Mn4Pb2O9F2 (C2/m)

The starting structure is that of Pb2Ti4O9F2 (C2/m), with Ti replaced by Mn.

VASP relaxed the atoms and the lattice in PBE+U, with PBE PAW potentials (O, F, Mn_pv, Pb_d), a 520 eV cutoff, Gaussian smearing of 0.05 eV, U = 3.9 eV on Mn d and 6×6×6 k-points along the computed cell's own vectors. r2SCAN was run once at that geometry, with no U, from the same starting spins. The spins are collinear and spin–orbit coupling is left out, so no moment has an orbital part. An atom's moment is the part within a sphere round it, so the atoms' moments needn't add up to the cell's. In a test, such moments on V to Ni lay typically 0.2 to 0.4 μB from measured ordered moments. In a test, a search of spin orders like the one below ended with antiparallel spins for three in four known antiferromagnets, and with parallel ones for seven in eight ferromagnets.

Computing times, on virtual CPUs of a shared Intel Xeon server
Method | k-points | Work | Runs | Total CPU time
PBE+U (VASP) | 6×6×6 | 1 cell of 17 atoms, relaxed | 5 | 5.5 h
r2SCAN (VASP) | 6×6×6 | 1 cell of 17 atoms, fixed geometry | 1 | 3 h
A total includes any relaxation, mostly from another method's geometry, and further runs for band edges, spin states, other properties or references, whose cells and meshes can differ.

In a metal, r2SCAN tends to overstate moments. The PBE+U formation energy is against the pure elements, each relaxed by the same method but with no U on Mn. It includes the fitted corrections of Wang et al. (2021) that the Materials Project uses: −0.687 eV for each O, −0.462 eV for each F and −1.668 eV for each Mn. In a test on known compounds, such values lay typically 0.05 eV per atom from measured enthalpies, and over 0.18 in one case of ten. It doesn't show whether the crystal is stable against other compounds.

The crystal is monoclinic, C2/m (No. 12), with a = 14.286 Å, b = 3.825 Å, c = 10.173 Å, β = 132.7°. These and the sites are of the conventional cell, and the computed one has 17 atoms.

Element | Site | Position | Spin moment in PBE+U (μB) | Spin moment in r2SCAN (μB)
O | 4i | 0.2006, 0, 0.2489 | −0.10 | 0.00
O | 4i | 0.1499, 0, 0.5600 | −0.12 | −0.01
O | 2b | 0, 1/2, 0 | −0.03 | 0.12
O | 4i | 0.4371, 0, 0.3391 | −0.14 | −0.04
O | 4i | 0.6055, 0, 0.3319 | −0.14 | −0.01
F | 4i | 0.7178, 0, 0.0773 | −0.01 | 0.00
Mn | 4i | 0.6697, 0, 0.2249 | 3.23 | 2.88
Mn | 4i | 0.3819, 0, 0.4641 | 3.22 | 2.92
Pb | 4i | 0.0667, 0, 0.8397 | 0.00 | 0.01

Net spin moment of the 17-atom cell: PBE+U gives 12.00 μB, r2SCAN gives 12.00 μB
Formation energy: PBE+U gives −1.856 eV/atom
Volume: PBE+U gives 12.01 Å³ per atom

In PBE+U the state given has parallel spins, and no gap or one of under 0.1 eV. Its spins started with sizes of 5 μB on Mn. The crystal was first relaxed from a start with parallel spins, and two other patterns of signs were then tried at that geometry. The first state is the one given. The nearest other had antiparallel spins that cancel, and lay 8 meV per atom of Mn above it. So small a difference leaves the true order open. The relaxation kept the symmetry of the atoms and their starting spins. Any distortions of under 0.02 Å were then averaged out.